GaBiTe2 (P-1)

This crystal was built from AlBiS2 (C2/c) by replacing Al by Ga, then replacing S by Te.

How was it computed?
PBEsol: plane-wave DFT (VASP), gave the structure
HSE06: hybrid DFT (VASP), at the PBEsol geometry
r2SCAN: meta-GGA DFT (VASP), relaxed for itself

Computing times, on virtual CPUs of a shared Intel Xeon server
Method | k-points | One run
PBEsol (VASP) | 10×6×4 | 3.6 min on 4 CPUs
r2SCAN (VASP) | 10×6×4 | 3.2 min on 12 CPUs
HSE06 (VASP) | 8×6×4 | 57 min on 16 CPUs
One run is the wall time to compute the 8-atom cell from scratch, at fixed geometry with those k-points, plus any analysis of its bands, orbitals and charges, which differs between methods. HSE06 (VASP) takes its exact exchange from every second k-point along each axis.

An atom moved by 1.6 Å as the cell relaxed, so its bonds may not be those that it was built with. The cell's proportions changed by 29% as it relaxed. A machine-learned potential finds that this structure, once disturbed, distorts and gains at least 35 meV per atom. HSE06 tends to make a metal's bands too wide and its moments too large, so a GGA is often nearer to measurement. The density of states is a broadened average over interpolated bands, and can be 20% or more from the value at the Fermi level itself.

What does the calculation predict?
Property | Method and value
Formation energy (eV/atom) | PBEsol gives −0.099, r2SCAN gives −0.109
Volume per atom (Å³) | PBEsol gives 29.51, r2SCAN gives 31.19
Density of states within 0.4 eV of E_F (states/eV per atom) | PBEsol gives 0.35, HSE06 gives 0.28, r2SCAN gives 0.32

It has no band gap in PBEsol, and the states at the Fermi level are mainly Te p, Ga s and Bi p. It has none in HSE06 either. The machine-learned potential MACE-MPA-0 has no result, as it relaxes the crystal to another structure.

Where are the atoms?
The crystal is triclinic (P-1). Its primitive cell in POSCAR format:
GaBiTe2
1.0
0.0398 -4.0403 -0.2242
-1.204 0.4063 7.2776
-8.1264 -1.938 0.448
Ga Te Bi
2 4 2
Direct
0 0 0.5
0.5 0.5 0.5
0.8622 0.2699 0.6987
0.1378 0.7301 0.3013
0.6018 0.2342 0.2875
0.3982 0.7658 0.7125
0.1834 0.2003 0.9979
0.8166 0.7997 0.0021